Relaxed structures: SnSi5C4Ge2

One point defect at a time was put into SnSi5C4Ge2: Si vacancy (site 2 of 5); Si vacancy (site 3 of 5). The perfect cell has 24 atoms. Its lattice was held, and the atoms relaxed.

SnSi5C4Ge2 (Pm), relaxed in r2SCAN:
{"group": "Pm", "cell": {"a": 6.091, "b": 3.24, "c": 8.543, "beta": 90.54}, "sites": [["C", "1a", 0.0121, 0, 0.026], ["C", "1a", 0.3548, 0, 0.3066], ["C", "1a", 0.6178, 0, 0.679], ["C", "1b", 0.5063, 0.5, 0.9983], ["Ge", "1b", 0.1983, 0.5, 0.6362], ["Ge", "1b", 0.8332, 0.5, 0.3407], ["Si", "1a", 0.3496, 0, 0.0782], ["Si", "1a", 0.6134, 0, 0.4508], ["Si", "1b", 0.2136, 0.5, 0.3677], ["Si", "1b", 0.5159, 0.5, 0.7741], ["Si", "1b", 0.837, 0.5, 0.0706], ["Sn", "1a", 0.9479, 0, 0.772]]}

SnSi5C4Ge2 (Pm), relaxed in PBEsol:
{"group": "Pm", "cell": {"a": 6.084, "b": 3.201, "c": 8.578, "beta": 90.54}, "sites": [["C", "1a", 0.0142, 0, 0.0276], ["C", "1a", 0.3574, 0, 0.304], ["C", "1a", 0.6179, 0, 0.6809], ["C", "1b", 0.5081, 0.5, 0.9984], ["Ge", "1b", 0.2001, 0.5, 0.6315], ["Ge", "1b", 0.8321, 0.5, 0.3415], ["Si", "1a", 0.3508, 0, 0.0773], ["Si", "1a", 0.6073, 0, 0.4547], ["Si", "1b", 0.2137, 0.5, 0.3625], ["Si", "1b", 0.5146, 0.5, 0.7759], ["Si", "1b", 0.836, 0.5, 0.0715], ["Sn", "1a", 0.9477, 0, 0.7742]]}

SnSi5C4Ge2 (Pm), relaxed in r2SCAN+SOC:
{"group": "Pm", "cell": {"a": 6.091, "b": 3.242, "c": 8.539, "beta": 90.53}, "sites": [["C", "1a", 0.0121, 0, 0.0259], ["C", "1a", 0.3546, 0, 0.3067], ["C", "1a", 0.6179, 0, 0.679], ["C", "1b", 0.5063, 0.5, 0.9983], ["Ge", "1b", 0.1984, 0.5, 0.6364], ["Ge", "1b", 0.8331, 0.5, 0.3408], ["Si", "1a", 0.3495, 0, 0.0781], ["Si", "1a", 0.6133, 0, 0.4507], ["Si", "1b", 0.2135, 0.5, 0.3677], ["Si", "1b", 0.5161, 0.5, 0.7741], ["Si", "1b", 0.8371, 0.5, 0.0706], ["Sn", "1a", 0.9481, 0, 0.7718]]}

A neutral Si vacancy (site 2 of 5) in SnSi5C4Ge2 (Pm), 24-atom cell, relaxed in r2SCAN:
23
Lattice="0 -6.4798 0 6.0913 -3.2399 -0.0285 -0.0405 3.2399 8.5434" pbc="T T T"
Si 2.879 -4.916 1.872
Si 2.879 -1.564 1.872
Sn 0.29 -3.24 1.976
Sn 0.167 0 2.037
C 2.18 -6.48 2.444
C 2.323 -3.24 2.694
Ge 4.757 -4.972 3.146
Ge 4.757 -1.508 3.146
Si 2.265 -3.24 4.706
Si 4.776 -4.88 5.442
Si 4.776 -1.6 5.442
Ge 1.075 -1.27 5.55
Ge 1.075 1.27 5.55
C 3.867 -3.24 5.907
C 4.158 0 6.086
Si 3.877 -3.24 7.865
Si 0.974 -1.613 7.88
Si 3.996 0 7.901
Si 0.974 1.613 7.88
C 6.021 -3.24 8.344
C 6.049 -6.48 8.367
C 3.003 -1.589 8.526
C 3.003 1.589 8.526

A neutral Si vacancy (site 2 of 5) in SnSi5C4Ge2 (Pm), 24-atom cell, relaxed in PBEsol:
23
Lattice="0 -6.4015 0 6.0841 -3.2008 -0.0284 -0.0402 3.2008 8.5784" pbc="T T T"
Si 2.865 -4.863 1.864
Sn 0.321 -3.201 1.948
Si 2.865 -1.539 1.864
Sn 0.125 0 2.048
C 2.143 -6.402 2.477
C 2.357 -3.201 2.7
Ge 4.725 -4.967 3.186
Ge 4.725 -1.435 3.186
Si 2.31 -3.201 4.703
Si 4.791 -4.821 5.492
Si 4.791 -1.58 5.492
Ge 1.106 -1.258 5.557
Ge 1.106 1.258 5.557
C 3.874 -3.201 5.939
C 4.124 0 6.124
Si 3.883 -3.201 7.897
Si 0.97 -1.602 7.908
Si 3.99 0 7.944
Si 0.97 1.602 7.908
C 6.021 -6.402 8.404
C 5.998 -3.201 8.351
C 2.991 -1.575 8.558
C 2.991 1.575 8.558

A neutral Si vacancy (site 2 of 5) in SnSi5C4Ge2 (Pm), 24-atom cell, relaxed in r2SCAN+SOC:
23
Lattice="0 -6.4841 0 6.0911 -3.242 -0.0278 -0.0395 3.242 8.539" pbc="T T T"
Si 2.88 -4.92 1.872
Si 2.88 -1.565 1.872
Sn 0.288 -3.242 1.977
Sn 0.173 0 2.035
C 2.186 -6.484 2.448
C 2.322 -3.242 2.693
Ge 4.76 -4.969 3.143
Ge 4.76 -1.516 3.143
Si 2.264 -3.242 4.703
Si 4.774 -4.883 5.438
Si 4.774 -1.601 5.438
Ge 1.074 -1.271 5.546
Ge 1.074 1.271 5.546
C 3.866 -3.242 5.904
C 4.158 0 6.082
Si 3.877 -3.242 7.862
Si 0.975 -1.614 7.877
Si 3.996 0 7.897
Si 0.975 1.614 7.877
C 6.021 -3.242 8.342
C 6.05 -6.484 8.363
C 3.003 -1.59 8.522
C 3.003 1.59 8.522

A neutral Si vacancy (site 3 of 5) in SnSi5C4Ge2 (Pm), 24-atom cell, relaxed in r2SCAN:
23
Lattice="0 -6.4798 0 6.0913 -3.2399 -0.0285 -0.0405 3.2399 8.5434" pbc="T T T"
C 3.093 -1.62 0.07
Si 3.098 -1.62 1.997
Ge 3.29 -4.86 2.052
Sn 0.274 -2.988 2.136
Sn 0.274 -0.252 2.136
C 2.427 -6.514 2.796
C 2.427 -3.206 2.796
Ge 5.064 -1.62 3.114
Si 2.476 -3.282 4.708
Si 2.476 0.043 4.708
Si 4.641 -4.86 5.108
Si 4.813 -1.62 5.411
Ge 0.936 -1.62 5.565
Ge 1.039 -4.86 5.705
C 3.985 -3.231 5.962
C 3.985 -0.009 5.962
Si 3.99 -3.229 7.899
Si 3.99 -0.011 7.899
Si 1.006 -1.62 7.971
Si 1.054 1.62 8.009
C 0.017 -3.242 8.448
C 0.017 0.002 8.448
C 3.029 -1.62 8.523

A neutral Si vacancy (site 3 of 5) in SnSi5C4Ge2 (Pm), 24-atom cell, relaxed in PBEsol:
23
Lattice="0 -6.4015 0 6.0841 -3.2008 -0.0284 -0.0402 3.2008 8.5784" pbc="T T T"
C 3.079 -1.6 0.072
Ge 3.324 -4.801 2.032
Si 3.085 -1.6 1.991
Sn 0.28 -2.965 2.141
Sn 0.28 -0.236 2.141
C 2.432 -6.423 2.799
C 2.432 -3.179 2.799
Ge 5.033 -1.6 3.159
Si 2.512 -3.259 4.701
Si 2.512 0.058 4.701
Si 4.64 -4.801 5.118
Si 4.791 -1.6 5.464
Ge 0.939 -1.6 5.584
Ge 1.029 -4.801 5.738
C 3.974 -3.206 6.006
C 3.974 0.005 6.006
Si 3.984 -3.194 7.939
Si 3.984 -0.007 7.939
Si 1.005 -1.6 8.004
Si 1.046 1.6 8.059
C -0.004 -3.199 8.481
C 3.009 -1.6 8.548
C -0.004 -0.002 8.481

A neutral Si vacancy (site 3 of 5) in SnSi5C4Ge2 (Pm), 24-atom cell, relaxed in r2SCAN+SOC:
23
Lattice="0 -6.4841 0 6.0911 -3.242 -0.0278 -0.0395 3.242 8.539" pbc="T T T"
C 3.093 -1.621 0.07
Si 3.098 -1.621 1.996
Ge 3.287 -4.863 2.055
Sn 0.274 -2.99 2.135
Sn 0.274 -0.252 2.135
C 2.427 -6.519 2.796
C 2.427 -3.207 2.796
Ge 5.065 -1.621 3.112
Si 2.473 -3.281 4.708
Si 2.473 0.039 4.708
Si 4.642 -4.863 5.105
Si 4.814 -1.621 5.408
Ge 0.936 -1.621 5.563
Ge 1.042 -4.863 5.7
C 3.986 -3.233 5.958
C 3.986 -0.009 5.958
Si 3.991 -3.232 7.895
Si 3.991 -0.011 7.895
Si 1.008 -1.621 7.968
Si 1.056 1.621 8.003
C 0.019 -3.244 8.443
C 0.019 0.002 8.443
C 3.031 -1.621 8.521
